Relaxed structures: In2GaN2As

In In2GaN2As, one N atom in 10 (next to 2 Ga and 2 In) was replaced by O, Si or Se. All runs used one cell of 30 atoms, in which the atoms and the lattice relaxed.

In2GaN2As (C2), relaxed in PBEsol:
{"group": "C2", "cell": {"a": 5.134, "b": 15.973, "c": 3.519, "beta": 133.25}, "sites": [["As", "2b", 0, 0.57, 0.5], ["Ga", "2a", 0, 0.9765, 0], ["In", "2a", 0, 0.3402, 0], ["In", "2a", 0, 0.6894, 0], ["N", "2b", 0, 0.2607, 0.5], ["N", "2b", 0, 0.9132, 0.5]]}

O substituting for N (next to 2 Ga and 2 In) in In2GaN2As (C2), 1 in 10, relaxed in PBEsol:
30
Lattice="7.4508 -3.7326 0.0214 -3.7191 -7.4531 -0.0106 5.5622 1.8603 -7.7016" pbc="T T T"
Ga 9.02 -9.333 -7.373
Ga 9.59 -5.612 -7.327
Ga 5.631 -1.868 -7.285
Ga 9.227 -1.865 -7.298
N 3.355 -5.583 -6.385
N 3.856 -1.884 -6.332
N 7.44 -1.887 -6.339
N 11.04 -1.86 -6.336
O 8.066 -5.61 -6.141
In 7.501 -7.462 -5.18
In 3.7 -7.443 -5.237
In 3.708 -3.751 -5.179
In 7.517 -3.748 -5.18
In 3.714 -0.001 -5.193
N 1.859 -7.461 -4.071
N 5.586 -7.391 -4.122
N 5.614 -3.762 -4.083
N 1.875 -3.788 -3.988
N 9.344 -3.723 -3.987
In 5.611 -9.26 -2.916
In 5.605 -5.591 -2.863
In 1.906 -1.889 -2.87
In 5.612 -1.859 -2.924
In 1.903 -5.666 -2.842
As 3.731 -9.319 -1.143
As 0.006 -5.56 -1.115
As 3.757 -5.594 -1.078
As 0.015 -1.891 -1.122
As 3.791 -1.849 -1.065
Ga -0.923 -7.436 -0.08

Si substituting for N (next to 2 Ga and 2 In) in In2GaN2As (C2), 1 in 10, relaxed in PBEsol:
30
Lattice="6.9786 -3.7474 0.0069 -3.515 -7.5427 0.0141 5.2468 1.9131 -8.2548" pbc="T T T"
Ga 4.865 -5.587 -7.964
Ga 9.07 -5.597 -8.003
Ga 1.596 -5.605 -7.837
Ga 5.369 -1.897 -7.816
Ga 8.706 -1.873 -7.839
N 3.279 -5.577 -6.787
Si 6.976 -5.625 -6.841
N 3.666 -1.89 -6.807
N 10.406 -1.95 -6.819
N 7.04 -1.756 -6.763
In 3.48 -3.754 -5.584
In 3.503 -0.007 -5.594
In 6.939 -7.745 -5.471
In 3.451 -7.443 -5.545
In 6.95 -3.508 -5.466
N 8.77 -3.613 -4.262
N 1.701 -7.5 -4.237
N 5.162 -7.545 -4.214
N 1.768 -3.942 -4.243
N 5.162 -3.603 -4.21
In 1.612 -1.9 -3.535
In 5.429 -5.57 -3.263
In 5.124 -9.359 -2.988
In 4.981 -1.775 -3.044
In 1.875 -5.712 -2.947
As 3.257 -9.416 -1.162
As -0.028 -5.614 -1.17
As 3.865 -5.59 -1.198
As 0.322 -1.89 -1.082
As 2.915 -1.916 -1.119

Se substituting for N (next to 2 Ga and 2 In) in In2GaN2As (C2), 1 in 10, relaxed in PBEsol:
30
Lattice="7.4322 -3.7491 0 -3.7213 -7.5081 0 5.5768 1.8795 -7.8758" pbc="T T T"
Ga 4.93 -5.613 -7.8
Ga 9.933 -5.638 -7.8
Ga 1.679 -5.646 -7.481
Ga 5.751 -1.856 -7.481
Ga 9.292 -1.872 -7.455
Se 7.431 -5.626 -6.735
N 3.476 -5.599 -6.503
N 3.955 -1.903 -6.503
N 11.08 -1.936 -6.479
N 7.504 -1.807 -6.479
In 3.705 -7.453 -5.306
In 3.715 -3.751 -5.286
In 3.725 -0.049 -5.306
In 7.416 -7.704 -5.158
In 7.446 -3.547 -5.158
N 1.854 -7.505 -4.134
N 5.524 -7.486 -4.097
N 1.869 -3.828 -4.08
N 9.338 -3.766 -4.097
N 5.561 -3.675 -4.08
In 5.608 -5.579 -2.959
In 1.822 -1.923 -2.959
In 5.571 -9.38 -2.943
In 1.888 -5.707 -2.894
In 5.542 -1.795 -2.894
As 3.724 -9.447 -1.163
As -0.016 -5.564 -1.163
As 3.78 -5.574 -1.157
As 3.65 -1.928 -1.157
As -0.001 -1.877 -1.121
